Relaxed structures: MgY2AlN

In MgY2AlN, one N atom in 8 was replaced by C or O. All runs used one cell of 40 atoms, in which the atoms and the lattice relaxed.

MgY2AlN (P4/mmm), relaxed in r2SCAN:
{"group": "P4/mmm", "cell": {"a": 4.798, "c": 4.294}, "sites": [["Al", "1c", 0.5, 0.5, 0], ["Mg", "1a", 0, 0, 0], ["N", "1b", 0, 0, 0.5], ["Y", "2e", 0, 0.5, 0.5]]}

MgY2AlN (P4/mmm), relaxed in PBEsol:
{"group": "P4/mmm", "cell": {"a": 4.756, "c": 4.272}, "sites": [["Al", "1c", 0.5, 0.5, 0], ["Mg", "1a", 0, 0, 0], ["N", "1b", 0, 0, 0.5], ["Y", "2e", 0, 0.5, 0.5]]}

MgY2AlN (P4/mmm), relaxed in HSE06:
{"group": "P4/mmm", "cell": {"a": 4.783, "c": 4.303}, "sites": [["Al", "1c", 0.5, 0.5, 0], ["Mg", "1a", 0, 0, 0], ["N", "1b", 0, 0, 0.5], ["Y", "2e", 0, 0.5, 0.5]]}

C substituting for N in MgY2AlN (P4/mmm), 1 in 8, relaxed in r2SCAN:
{"group": "I4/mmm", "cell": {"a": 9.636, "c": 17.173}, "sites": [["Al", "16m", 0.2483, 0.2483, 0.3746], ["C", "2a", 0, 0, 0], ["Mg", "4e", 0, 0, 0.1255], ["Mg", "4e", 0, 0, 0.3747], ["Mg", "8g", 0, 0.5, 0.1248], ["N", "2b", 0, 0, 0.5], ["N", "4c", 0, 0.5, 0], ["N", "4d", 0, 0.5, 0.25], ["N", "4e", 0, 0, 0.2491], ["Y", "8i", 0, 0.2508, 0], ["Y", "8j", 0, 0.2496, 0.5], ["Y", "16n", 0, 0.2502, 0.2501]]}

C substituting for N in MgY2AlN (P4/mmm), 1 in 8, relaxed in PBEsol:
{"group": "I4/mmm", "cell": {"a": 9.543, "c": 17.113}, "sites": [["Al", "16m", 0.2485, 0.2485, 0.3746], ["C", "2a", 0, 0, 0], ["Mg", "4e", 0, 0, 0.1255], ["Mg", "4e", 0, 0, 0.3747], ["Mg", "8g", 0, 0.5, 0.1249], ["N", "2b", 0, 0, 0.5], ["N", "4c", 0, 0.5, 0], ["N", "4d", 0, 0.5, 0.25], ["N", "4e", 0, 0, 0.2492], ["Y", "8i", 0, 0.2511, 0], ["Y", "8j", 0, 0.2495, 0.5], ["Y", "16n", 0, 0.2502, 0.2501]]}

C substituting for N in MgY2AlN (P4/mmm), 1 in 8, relaxed in HSE06:
{"group": "I4/mmm", "cell": {"a": 9.611, "c": 17.191}, "sites": [["Al", "16m", 0.2482, 0.2482, 0.3745], ["C", "2a", 0, 0, 0], ["Mg", "4e", 0, 0, 0.1253], ["Mg", "4e", 0, 0, 0.3746], ["Mg", "8g", 0, 0.5, 0.1248], ["N", "2b", 0, 0, 0.5], ["N", "4c", 0, 0.5, 0], ["N", "4d", 0, 0.5, 0.25], ["N", "4e", 0, 0, 0.2488], ["Y", "8i", 0, 0.2507, 0], ["Y", "8j", 0, 0.2495, 0.5], ["Y", "16n", 0, 0.2501, 0.25]]}

O substituting for N in MgY2AlN (P4/mmm), 1 in 8, relaxed in r2SCAN:
{"group": "I4/mmm", "cell": {"a": 9.577, "c": 17.209}, "sites": [["Al", "16m", 0.2482, 0.2482, 0.1245], ["Mg", "4e", 0, 0, 0.1267], ["Mg", "4e", 0, 0, 0.3754], ["Mg", "8g", 0, 0.5, 0.1254], ["N", "2b", 0, 0, 0.5], ["N", "4c", 0, 0.5, 0], ["N", "4d", 0, 0.5, 0.25], ["N", "4e", 0, 0, 0.2515], ["O", "2a", 0, 0, 0], ["Y", "8i", 0, 0.2535, 0], ["Y", "8j", 0, 0.2498, 0.5], ["Y", "16n", 0, 0.2501, 0.2504]]}

O substituting for N in MgY2AlN (P4/mmm), 1 in 8, relaxed in PBEsol:
{"group": "I4/mmm", "cell": {"a": 9.492, "c": 17.13}, "sites": [["Al", "16m", 0.2483, 0.2483, 0.1245], ["Mg", "4e", 0, 0, 0.1266], ["Mg", "4e", 0, 0, 0.3754], ["Mg", "8g", 0, 0.5, 0.1254], ["N", "2b", 0, 0, 0.5], ["N", "4c", 0, 0.5, 0], ["N", "4d", 0, 0.5, 0.25], ["N", "4e", 0, 0, 0.2515], ["O", "2a", 0, 0, 0], ["Y", "8i", 0, 0.2533, 0], ["Y", "8j", 0, 0.2498, 0.5], ["Y", "16n", 0, 0.2501, 0.2504]]}

O substituting for N in MgY2AlN (P4/mmm), 1 in 8, relaxed in HSE06:
{"group": "I4/mmm", "cell": {"a": 9.548, "c": 17.253}, "sites": [["Al", "16m", 0.2482, 0.2482, 0.1244], ["Mg", "4e", 0, 0, 0.1269], ["Mg", "4e", 0, 0, 0.3754], ["Mg", "8g", 0, 0.5, 0.1254], ["N", "2b", 0, 0, 0.5], ["N", "4c", 0, 0.5, 0], ["N", "4d", 0, 0.5, 0.25], ["N", "4e", 0, 0, 0.2517], ["O", "2a", 0, 0, 0], ["Y", "8i", 0, 0.2537, 0], ["Y", "8j", 0, 0.2498, 0.5], ["Y", "16n", 0, 0.2501, 0.2504]]}
